Relaxed structures: Ca3LaRh4Sn8

Hydrostatic pressure was applied to Ca3LaRh4Sn8. The atoms and the lattice relaxed at each pressure.

Ca3LaRh4Sn8 (Cm), relaxed in PBEsol:
{"group": "Cm", "cell": {"a": 8.716, "b": 14.876, "c": 5.856, "beta": 111.85}, "sites": [["Ca", "2a", 0.0914, 0, 0.8677], ["Ca", "4b", 0.159, 0.2508, 0.1359], ["La", "2a", 0.0917, 0.5, 0.8642], ["Rh", "2a", 0.2289, 0, 0.4201], ["Rh", "2a", 0.2307, 0.5, 0.4179], ["Rh", "4b", 0.0207, 0.2521, 0.5831], ["Sn", "4b", 0.2992, 0.149, 0.7092], ["Sn", "4b", 0.3055, 0.3507, 0.7097], ["Sn", "4b", 0.4456, 0.1017, 0.2866], ["Sn", "4b", 0.4486, 0.3974, 0.2906]]}

Ca3LaRh4Sn8 (Cm), relaxed in HSE06:
{"group": "Cm", "cell": {"a": 8.766, "b": 14.89, "c": 5.899, "beta": 111.76}, "sites": [["Ca", "2a", 0.1579, 0, 0.1297], ["Ca", "4b", 0.0917, 0.2506, 0.8668], ["La", "2a", 0.1579, 0.5, 0.1336], ["Rh", "2a", 0.0184, 0.5, 0.5793], ["Rh", "2a", 0.021, 0, 0.5791], ["Rh", "4b", 0.2296, 0.2519, 0.4182], ["Sn", "4b", 0.301, 0.1021, 0.7071], ["Sn", "4b", 0.3035, 0.3988, 0.711], ["Sn", "4b", 0.4453, 0.1496, 0.2922], ["Sn", "4b", 0.4512, 0.3507, 0.2939]]}

Ca3LaRh4Sn8 (Cm), relaxed in HISS:
{"group": "Cm", "cell": {"a": 8.747, "b": 14.812, "c": 5.883, "beta": 111.77}, "sites": [["Ca", "2a", 0.0922, 0, 0.8705], ["Ca", "4b", 0.1582, 0.2506, 0.1331], ["La", "2a", 0.0921, 0.5, 0.8662], ["Rh", "2a", 0.2287, 0, 0.4209], ["Rh", "2a", 0.2318, 0.5, 0.4216], ["Rh", "4b", 0.0205, 0.252, 0.5816], ["Sn", "4b", 0.2986, 0.1495, 0.7057], ["Sn", "4b", 0.305, 0.3502, 0.7078], ["Sn", "4b", 0.4465, 0.101, 0.2891], ["Sn", "4b", 0.4489, 0.398, 0.2931]]}

Ca3LaRh4Sn8 (Cm), at 1 GPa, relaxed in r2SCAN:
{"group": "Cm", "cell": {"a": 8.757, "b": 14.888, "c": 5.899, "beta": 111.76}, "sites": [["Ca", "2a", 0.1583, 0, 0.1309], ["Ca", "4b", 0.0914, 0.2506, 0.8655], ["La", "2a", 0.158, 0.5, 0.1345], ["Rh", "2a", 0.0189, 0.5, 0.5815], ["Rh", "2a", 0.0214, 0, 0.5802], ["Rh", "4b", 0.2293, 0.2522, 0.4171], ["Sn", "4b", 0.3008, 0.1024, 0.7077], ["Sn", "4b", 0.3042, 0.3985, 0.7122], ["Sn", "4b", 0.4446, 0.1497, 0.2915], ["Sn", "4b", 0.4514, 0.3507, 0.2925]]}

Ca3LaRh4Sn8 (Cm), at 1 GPa, relaxed in PBEsol:
{"group": "Cm", "cell": {"a": 8.7, "b": 14.805, "c": 5.824, "beta": 111.92}, "sites": [["Ca", "2a", 0.0911, 0, 0.8666], ["Ca", "4b", 0.1593, 0.2508, 0.1371], ["La", "2a", 0.0914, 0.5, 0.8629], ["Rh", "2a", 0.2287, 0, 0.4194], ["Rh", "2a", 0.2307, 0.5, 0.4175], ["Rh", "4b", 0.0208, 0.2522, 0.5837], ["Sn", "4b", 0.2994, 0.149, 0.7107], ["Sn", "4b", 0.3061, 0.3507, 0.7113], ["Sn", "4b", 0.4451, 0.1017, 0.2849], ["Sn", "4b", 0.4484, 0.3973, 0.289]]}

Ca3LaRh4Sn8 (Cm), at 1 GPa, relaxed in HSE06:
{"group": "Cm", "cell": {"a": 8.752, "b": 14.823, "c": 5.865, "beta": 111.86}, "sites": [["Ca", "2a", 0.1583, 0, 0.131], ["Ca", "4b", 0.0914, 0.2507, 0.8654], ["La", "2a", 0.1582, 0.5, 0.1351], ["Rh", "2a", 0.0186, 0.5, 0.5801], ["Rh", "2a", 0.0212, 0, 0.5796], ["Rh", "4b", 0.2294, 0.252, 0.4176], ["Sn", "4b", 0.3013, 0.1022, 0.7086], ["Sn", "4b", 0.3041, 0.3987, 0.7128], ["Sn", "4b", 0.4446, 0.1496, 0.2906], ["Sn", "4b", 0.451, 0.3507, 0.2921]]}

Ca3LaRh4Sn8 (Cm), at 2 GPa, relaxed in r2SCAN:
{"group": "Cm", "cell": {"a": 8.743, "b": 14.817, "c": 5.868, "beta": 111.84}, "sites": [["Ca", "2a", 0.0914, 0, 0.8679], ["Ca", "4b", 0.1589, 0.2507, 0.1357], ["La", "2a", 0.0917, 0.5, 0.8642], ["Rh", "2a", 0.2284, 0, 0.4192], ["Rh", "2a", 0.2311, 0.5, 0.418], ["Rh", "4b", 0.0208, 0.2523, 0.5835], ["Sn", "4b", 0.2988, 0.1493, 0.7092], ["Sn", "4b", 0.3061, 0.3503, 0.7102], ["Sn", "4b", 0.4453, 0.1015, 0.286], ["Sn", "4b", 0.4489, 0.3974, 0.2907]]}

Ca3LaRh4Sn8 (Cm), at 2 GPa, relaxed in PBEsol:
{"group": "Cm", "cell": {"a": 8.685, "b": 14.736, "c": 5.796, "beta": 111.98}, "sites": [["Ca", "2a", 0.0908, 0, 0.8656], ["Ca", "4b", 0.1595, 0.2509, 0.1381], ["La", "2a", 0.0911, 0.5, 0.8619], ["Rh", "2a", 0.2284, 0, 0.4187], ["Rh", "2a", 0.2307, 0.5, 0.417], ["Rh", "4b", 0.021, 0.2523, 0.5842], ["Sn", "4b", 0.2995, 0.149, 0.7121], ["Sn", "4b", 0.3067, 0.3507, 0.7127], ["Sn", "4b", 0.4447, 0.1018, 0.2835], ["Sn", "4b", 0.4481, 0.3971, 0.2877]]}

Ca3LaRh4Sn8 (Cm), at 2 GPa, relaxed in HSE06:
{"group": "Cm", "cell": {"a": 8.736, "b": 14.749, "c": 5.84, "beta": 111.92}, "sites": [["Ca", "2a", 0.0914, 0, 0.8679], ["Ca", "4b", 0.1589, 0.2507, 0.1356], ["La", "2a", 0.0916, 0.5, 0.8641], ["Rh", "2a", 0.2284, 0, 0.4194], ["Rh", "2a", 0.2314, 0.5, 0.4197], ["Rh", "4b", 0.0207, 0.2521, 0.583], ["Sn", "4b", 0.2992, 0.1492, 0.7093], ["Sn", "4b", 0.3059, 0.3504, 0.711], ["Sn", "4b", 0.4455, 0.1014, 0.2857], ["Sn", "4b", 0.4484, 0.3976, 0.2899]]}

Ca3LaRh4Sn8 (Cm), at 3 GPa, relaxed in r2SCAN:
{"group": "Cm", "cell": {"a": 8.728, "b": 14.758, "c": 5.838, "beta": 111.91}, "sites": [["Ca", "2a", 0.1589, 0, 0.1331], ["Ca", "4b", 0.0908, 0.2508, 0.8632], ["La", "2a", 0.1586, 0.5, 0.1369], ["Rh", "2a", 0.0189, 0.5, 0.5823], ["Rh", "2a", 0.0218, 0, 0.5813], ["Rh", "4b", 0.2291, 0.2524, 0.4161], ["Sn", "4b", 0.3014, 0.1027, 0.7106], ["Sn", "4b", 0.3052, 0.3984, 0.7155], ["Sn", "4b", 0.4434, 0.1497, 0.2884], ["Sn", "4b", 0.4511, 0.3507, 0.2894]]}

Ca3LaRh4Sn8 (Cm), at 3 GPa, relaxed in PBEsol:
{"group": "Cm", "cell": {"a": 8.67, "b": 14.67, "c": 5.771, "beta": 112.04}, "sites": [["Ca", "2a", 0.0906, 0, 0.8647], ["Ca", "4b", 0.1598, 0.251, 0.139], ["La", "2a", 0.0909, 0.5, 0.861], ["Rh", "2a", 0.2282, 0, 0.4181], ["Rh", "2a", 0.2307, 0.5, 0.4166], ["Rh", "4b", 0.0211, 0.2524, 0.5848], ["Sn", "4b", 0.2996, 0.1489, 0.7133], ["Sn", "4b", 0.3071, 0.3508, 0.714], ["Sn", "4b", 0.4443, 0.1018, 0.2821], ["Sn", "4b", 0.4479, 0.397, 0.2865]]}

Ca3LaRh4Sn8 (Cm), at 3 GPa, relaxed in HSE06:
{"group": "Cm", "cell": {"a": 8.721, "b": 14.683, "c": 5.814, "beta": 111.99}, "sites": [["Ca", "2a", 0.0912, 0, 0.8671], ["Ca", "4b", 0.1591, 0.2508, 0.1366], ["La", "2a", 0.0913, 0.5, 0.863], ["Rh", "2a", 0.2282, 0, 0.419], ["Rh", "2a", 0.2312, 0.5, 0.4189], ["Rh", "4b", 0.0209, 0.2522, 0.5836], ["Sn", "4b", 0.2993, 0.1492, 0.7107], ["Sn", "4b", 0.3065, 0.3505, 0.7122], ["Sn", "4b", 0.445, 0.1015, 0.2843], ["Sn", "4b", 0.4482, 0.3975, 0.2887]]}

Ca3LaRh4Sn8 (Cm), at 3 GPa, relaxed in HISS:
{"group": "Cm", "cell": {"a": 8.71, "b": 14.612, "c": 5.8, "beta": 112.0}, "sites": [["Ca", "2a", 0.1589, 0, 0.1331], ["Ca", "4b", 0.0909, 0.2508, 0.8634], ["La", "2a", 0.1587, 0.5, 0.137], ["Rh", "2a", 0.0183, 0.5, 0.5795], ["Rh", "2a", 0.022, 0, 0.5812], ["Rh", "4b", 0.2291, 0.2522, 0.4168], ["Sn", "4b", 0.3019, 0.1023, 0.7112], ["Sn", "4b", 0.305, 0.3987, 0.7159], ["Sn", "4b", 0.4434, 0.1498, 0.2876], ["Sn", "4b", 0.4508, 0.3507, 0.2898]]}
